SrIrSi (P4/nmm)

The starting structure is a calculated one from the Open Quantum Materials Database.

We optimised the atoms and lattice with plane-wave r2SCAN in our DFT code, keeping the symmetry. For comparison we relaxed it with the hybrid HSE06 (our DFT code).

Computing times, on virtual CPUs of a shared AMD EPYC server
Method | k-points | One run
r2SCAN (our DFT code) | 10×10×5 | 45 s on 1 CPU
TPSS (VASP) | 10×10×5 | not given
MS-B86bl (VASP) | 10×10×5 | not given
HSE06 (our DFT code) | 8×8×4 | 50 s on 4 CPUs
HSE12s (our DFT code) | 8×8×4 | 55 s on 4 CPUs
One run is the wall time to compute the 6-atom cell from scratch, at fixed geometry with those k-points, plus any analysis of its bands, orbitals and charges, which differs between methods.

The plasma energy is the unscreened one, from the bands' slopes on the Fermi surface, which was sampled on a fine grid of its own, and not on the k-mesh. It is not the plasmon's energy, which is shifted by transitions between bands. Among metals that have been measured, Drude fits to optical data mostly come within 10% of such values for simple and noble metals. They are up to about 40% lower for transition metals and their compounds, and lower still for strongly correlated ones. The mean over directions is a root mean square. Spin-orbit coupling can matter with Ir: in tests on metals with 5d elements, it lowered the plasma energy by 5% typically and 17% at most. The resistivity is only the part that phonons cause in a perfect, ordered crystal, by the Boltzmann equation with harmonic phonons and no thermal expansion. In tests, half of 74 compounds measured 1.1 to 2 times r2SCAN's value, or 1.2 to 2.1 times PBEsol's, in part from their defects. A quarter measured more, carbides often several times as much, and a few about a third less than was computed. Spin-orbit coupling is left out, and can matter with Ir: in tests with Ta, W, Re, Ir and Pt, leaving it out put the resistivity 4 to 36% low. The mean over directions is the inverse of the mean conductivity, and is near a polycrystal's value. HSE06 tends to make a metal's bands too wide and its moments too large, so a GGA is often nearer to measurement.

The crystal is tetragonal (P4/nmm). Its primitive cell in extended XYZ format, in Å:
6
Lattice="4.0964 0 0 0 4.0964 0 0 0 8.8047" pbc="T T T"
Si 2.048 0 7.575
Si 0 2.048 1.23
Sr 2.048 0 2.681
Sr 0 2.048 6.123
Ir 0 0 0
Ir 2.048 2.048 0

Method | Formation energy (eV/atom) | Volume per atom (Å³) | Resistivity from phonons at 300 K (mean over directions), in μΩ cm | Drude plasma energy (mean over directions), in eV
r2SCAN | −0.823 | 24.62 | 23.0 | 3.54
HSE06 | −0.840 | 24.43 | n/a | n/a

It has no band gap in r2SCAN. It has none in HSE06 or HSE12s either. LDA in the program VASP disagrees on the volume per atom, giving 22.13 Å³.

At 0 K, r2SCAN finds no imaginary vibration in a supercell of 108 atoms.